Relaxed structures: Ag4PtCu3

In Ag4PtCu3, every Pt atom was replaced by Ni, Pd or Ir. Each began in the structure of Ag4PtCu3, and the atoms and the lattice relaxed within its symmetry.

NiAg4Cu3 (C2/m), relaxed in PBEsol (Quantum ESPRESSO):
{"group": "C2/m", "cell": {"a": 9.356, "b": 5.42, "c": 5.359, "beta": 124.77}, "sites": [["Ag", "2a", 0, 0, 0], ["Ag", "2d", 0, 0.5, 0.5], ["Ag", "4e", 0.25, 0.25, 0], ["Cu", "2b", 0, 0.5, 0], ["Cu", "4f", 0.25, 0.25, 0.5], ["Ni", "2c", 0, 0, 0.5]]}

Ag4PdCu3 (C2/m), relaxed in PBEsol (Quantum ESPRESSO):
{"group": "C2/m", "cell": {"a": 9.35, "b": 5.521, "c": 5.466, "beta": 124.59}, "sites": [["Ag", "2a", 0, 0, 0], ["Ag", "2d", 0, 0.5, 0.5], ["Ag", "4e", 0.25, 0.25, 0], ["Cu", "2b", 0, 0.5, 0], ["Cu", "4f", 0.25, 0.25, 0.5], ["Pd", "2c", 0, 0, 0.5]]}

Ag4IrCu3 (C2/m), relaxed in PBEsol (Quantum ESPRESSO):
{"group": "C2/m", "cell": {"a": 9.221, "b": 5.541, "c": 5.491, "beta": 124.57}, "sites": [["Ag", "2a", 0, 0, 0], ["Ag", "2d", 0, 0.5, 0.5], ["Ag", "4e", 0.25, 0.25, 0], ["Cu", "2b", 0, 0.5, 0], ["Cu", "4f", 0.25, 0.25, 0.5], ["Ir", "2c", 0, 0, 0.5]]}

NiAg4Cu3 (C2/m), held on the lattice of Ag4PtCu3, spin-polarized, relaxed in r2SCAN (VASP):
{"group": "C2/m", "cell": {"a": 9.379, "b": 5.597, "c": 5.544, "beta": 124.44}, "sites": [["Ag", "2a", 0, 0, 0], ["Ag", "2d", 0, 0.5, 0.5], ["Ag", "4e", 0.25, 0.25, 0], ["Cu", "2b", 0, 0.5, 0], ["Cu", "4f", 0.25, 0.25, 0.5], ["Ni", "2c", 0, 0, 0.5]]}

NiAg4Cu3 (C2/m), held on the lattice of Ag4PtCu3, spin-polarized, relaxed in PBEsol (Quantum ESPRESSO):
{"group": "C2/m", "cell": {"a": 9.306, "b": 5.538, "c": 5.489, "beta": 124.51}, "sites": [["Ag", "2a", 0, 0, 0], ["Ag", "2d", 0, 0.5, 0.5], ["Ag", "4e", 0.25, 0.25, 0], ["Cu", "2b", 0, 0.5, 0], ["Cu", "4f", 0.25, 0.25, 0.5], ["Ni", "2c", 0, 0, 0.5]]}
